Relaxed structures: WMoTe4

In a sheet of WMoTe4, every Te atom was replaced by S or Se. Each began in the structure of WMoTe4, and the atoms and the in-plane lattice relaxed within its symmetry.

A sheet of WMoTe4, relaxed in PBEsol (VASP):
6
Lattice="3.4214 0 0 0 6.2648 0 0 0 17.1603" pbc="T T F"
Te 0 4.419 6.507
Te 1.711 1.342 7.108
W 1.711 3.787 8.483
Mo 0 6.039 8.678
Te 0 2.221 10.052
Te 1.711 5.4 10.649

A sheet of WMoS4, relaxed in PBEsol (VASP):
6
Lattice="3.1441 0 0 0 5.6583 0 0 0 16.6553" pbc="T T F"
S 0 3.95 6.596
S 1.572 1.17 7.002
W 1.572 3.311 8.262
Mo 0 5.559 8.398
S 0 2.057 9.657
S 1.572 4.915 10.058

A sheet of WMoSe4, relaxed in PBEsol (VASP):
6
Lattice="3.2452 0 0 0 5.885 0 0 0 16.8352" pbc="T T F"
Se 0 4.129 6.542
Se 1.623 1.235 7.021
W 1.623 3.493 8.335
Mo 0 5.734 8.505
Se 0 2.118 9.818
Se 1.623 5.093 10.292
